Relaxed structures: FeBr2

Biaxial strain was applied to a sheet of FeBr2 in its plane. Positive strain is tensile. Only the atoms relaxed in the strained cells.

A sheet of FeBr2, +4% biaxial strain in its plane, spin-polarized, relaxed in PBEsol (VASP):
3
Lattice="3.7675 0 0 -1.8837 3.2627 0 0 0 16.0139" pbc="T T F"
Br 1.884 1.088 6.573
Fe 0 0 8.007
Br 0 2.175 9.441
